Relaxed structures: SrPdAg4

In SrPdAg4, one Sr atom in 4 was replaced by Y or La. All runs used one cell of 24 atoms, in which the atoms and the lattice relaxed.

SrPdAg4 (F-43m), relaxed in PBEsol (our DFT code):
{"group": "F-43m", "cell": {"a": 7.75}, "sites": [["Ag", "16e", 0.1243, 0.1243, 0.6243], ["Pd", "4c", 0.25, 0.25, 0.25], ["Sr", "4a", 0, 0, 0]]}

SrPdAg4 (F-43m), relaxed in mBEEF (VASP):
{"group": "F-43m", "cell": {"a": 7.888}, "sites": [["Ag", "16e", 0.1243, 0.1243, 0.6243], ["Pd", "4c", 0.25, 0.25, 0.25], ["Sr", "4a", 0, 0, 0]]}

SrPdAg4 (F-43m), relaxed in HSE06 (our DFT code):
{"group": "F-43m", "cell": {"a": 7.915}, "sites": [["Ag", "16e", 0.1243, 0.1243, 0.6243], ["Pd", "4c", 0.25, 0.25, 0.25], ["Sr", "4a", 0, 0, 0]]}

SrPdAg4 (F-43m), relaxed in optB88-vdW (SIESTA):
{"group": "F-43m", "cell": {"a": 7.913}, "sites": [["Ag", "16e", 0.1244, 0.1244, 0.6244], ["Pd", "4c", 0.25, 0.25, 0.25], ["Sr", "4a", 0, 0, 0]]}

Y substituting for Sr in SrPdAg4 (F-43m), 1 in 4, relaxed in r2SCAN (our DFT code):
{"group": "P-43m", "cell": {"a": 7.849}, "sites": [["Ag", "4e", 0.3755, 0.3755, 0.6245], ["Ag", "12i", 0.1228, 0.1228, 0.6273], ["Pd", "4e", 0.2158, 0.2158, 0.2158], ["Sr", "3c", 0, 0.5, 0.5], ["Y", "1a", 0, 0, 0]]}

Y substituting for Sr in SrPdAg4 (F-43m), 1 in 4, relaxed in PBEsol (our DFT code):
{"group": "P-43m", "cell": {"a": 7.749}, "sites": [["Ag", "4e", 0.3755, 0.3755, 0.6245], ["Ag", "12i", 0.1229, 0.1229, 0.6272], ["Pd", "4e", 0.22, 0.22, 0.22], ["Sr", "3c", 0, 0.5, 0.5], ["Y", "1a", 0, 0, 0]]}

Y substituting for Sr in SrPdAg4 (F-43m), 1 in 4, relaxed in mBEEF (VASP):
{"group": "P-43m", "cell": {"a": 7.901}, "sites": [["Ag", "4e", 0.3754, 0.3754, 0.6246], ["Ag", "12i", 0.1228, 0.1228, 0.6276], ["Pd", "4e", 0.2096, 0.2096, 0.2096], ["Sr", "3c", 0, 0.5, 0.5], ["Y", "1a", 0, 0, 0]]}

Y substituting for Sr in SrPdAg4 (F-43m), 1 in 4, relaxed in HSE06 (our DFT code):
{"group": "P-43m", "cell": {"a": 7.922}, "sites": [["Ag", "4e", 0.3754, 0.3754, 0.6246], ["Ag", "12i", 0.1226, 0.1226, 0.6278], ["Pd", "4e", 0.2132, 0.2132, 0.2132], ["Sr", "3c", 0, 0.5, 0.5], ["Y", "1a", 0, 0, 0]]}

Y substituting for Sr in SrPdAg4 (F-43m), 1 in 4, relaxed in optB88-vdW (SIESTA):
{"group": "P-43m", "cell": {"a": 7.903}, "sites": [["Ag", "4e", 0.3754, 0.3754, 0.6246], ["Ag", "12i", 0.123, 0.123, 0.6272], ["Pd", "4e", 0.2203, 0.2203, 0.2203], ["Sr", "3c", 0, 0.5, 0.5], ["Y", "1a", 0, 0, 0]]}

La substituting for Sr in SrPdAg4 (F-43m), 1 in 4, relaxed in r2SCAN (our DFT code):
{"group": "P-43m", "cell": {"a": 7.87}, "sites": [["Ag", "4e", 0.376, 0.376, 0.624], ["Ag", "12i", 0.1246, 0.1246, 0.6237], ["La", "1a", 0, 0, 0], ["Pd", "4e", 0.2216, 0.2216, 0.2216], ["Sr", "3c", 0, 0.5, 0.5]]}

La substituting for Sr in SrPdAg4 (F-43m), 1 in 4, relaxed in PBEsol (our DFT code):
{"group": "P-43m", "cell": {"a": 7.769}, "sites": [["Ag", "4e", 0.3759, 0.3759, 0.6241], ["Ag", "12i", 0.1245, 0.1245, 0.624], ["La", "1a", 0, 0, 0], ["Pd", "4e", 0.2251, 0.2251, 0.2251], ["Sr", "3c", 0, 0.5, 0.5]]}

La substituting for Sr in SrPdAg4 (F-43m), 1 in 4, relaxed in mBEEF (VASP):
{"group": "P-43m", "cell": {"a": 7.929}, "sites": [["Ag", "4e", 0.3758, 0.3758, 0.6242], ["Ag", "12i", 0.1243, 0.1243, 0.6245], ["La", "1a", 0, 0, 0], ["Pd", "4e", 0.2115, 0.2115, 0.2115], ["Sr", "3c", 0, 0.5, 0.5]]}

La substituting for Sr in SrPdAg4 (F-43m), 1 in 4, relaxed in HSE06 (our DFT code):
{"group": "P-43m", "cell": {"a": 7.94}, "sites": [["Ag", "4e", 0.3759, 0.3759, 0.6241], ["Ag", "12i", 0.1243, 0.1243, 0.6242], ["La", "1a", 0, 0, 0], ["Pd", "4e", 0.2195, 0.2195, 0.2195], ["Sr", "3c", 0, 0.5, 0.5]]}

La substituting for Sr in SrPdAg4 (F-43m), 1 in 4, relaxed in optB88-vdW (SIESTA):
{"group": "P-43m", "cell": {"a": 7.923}, "sites": [["Ag", "4e", 0.3759, 0.3759, 0.6241], ["Ag", "12i", 0.1247, 0.1247, 0.6236], ["La", "1a", 0, 0, 0], ["Pd", "4e", 0.2278, 0.2278, 0.2278], ["Sr", "3c", 0, 0.5, 0.5]]}
